Crystal record: NiIrCu12 (P-1)

This crystal was built from CoCu6 (C2/m; itself made from Cu by substitution) by replacing Co by Ni, then replacing 50% of the Ni by Ir in an ordered pattern.

We optimised the atoms and lattice with plane-wave r2SCAN in our DFT code, keeping the symmetry. For comparison we relaxed it with the hybrid HSE06 (our DFT code) and the machine-learned potential MACE-MPA-0.

Computing times, on virtual CPUs of a shared AMD EPYC server
Method | k-points | One run
r2SCAN (our DFT code) | 8×8×5 | 4.1 min on 2 CPUs
r2SCAN (VASP) | 8×8×5 | not given
r2SCAN+rVV10 (our DFT code) | 8×8×5 | 72 s on 4 CPUs
HSE06 (our DFT code) | 8×8×5 | 2.5 min on 16 CPUs
MACE-MPA-0 | n/a | under 1 s on 1 CPU
PBEsol+DMFT (w2dynamics) | 8×8×4 | not given
One run is the wall time to compute the 14-atom cell from scratch, at fixed geometry with those k-points, plus any analysis of its bands, orbitals and charges, which differs between methods. DMFT's k-points and times are for primitive cells, which can have fewer atoms, and one run covers its bands and all the iterations of its loop.

The properties listed below are for a state with no moment on Ni. HSE06 tends to make a metal's bands too wide and its moments too large, so a GGA is often nearer to measurement. The density of states is a broadened average over interpolated bands, and can be 20% or more from the value at the Fermi level itself.

Formation energy (eV/atom): r2SCAN gives 0.032, HSE06 gives 0.054, MACE-MPA-0 gives 0.027
Volume per atom (Å³): r2SCAN gives 11.61, HSE06 gives 12.02, MACE-MPA-0 gives 12.15
Bulk modulus (GPa): MACE-MPA-0 gives 146
Density of states within 0.4 eV of E_F (states/eV per atom): r2SCAN gives 0.52, HSE06 gives 0.35

It has no band gap in r2SCAN, and the states at the Fermi level are mainly Cu d, Ni d and Ir d. It has none in HSE06 either. The tight-binding model GFN1-xTB has no result, as it failed a test of convergence. Dynamical mean-field theory (PBEsol+DMFT in w2dynamics; U = 8.5 eV and J = 0.93 eV on Ni d) describes the paramagnet at 600 K. Such results depend on U and J. The paramagnet is a Fermi liquid. It has a mass enhancement of 1.2 and no large unscreened d moment.

At 0 K, PBEsol in our DFT code finds no imaginary vibration at the zone centre. In r2SCAN it is unstable against its elements.

The crystal is triclinic (P-1). Its primitive cell in extended XYZ format, in Å:
14
Lattice="1.2634 -0.421 4.1865 5.0911 -0.0056 -0.012 2.5372 7.6187 -0.0062" pbc="T T T"
Ir 3.818 -0.004 -0.009
Ni 1.273 -0.001 -0.003
Cu 3.815 4.213 1.189
Cu 6.354 4.223 1.184
Cu 5.066 6.338 1.799
Cu 7.644 6.321 1.763
Cu 3.793 0.869 2.399
Cu 1.28 0.857 2.376
Cu 5.083 2.966 2.978
Cu 2.531 2.982 2.985
Cu 3.819 5.06 3.579
Cu 6.331 5.062 3.581
Cu 5.106 2.127 0.581
Cu 2.527 2.135 0.595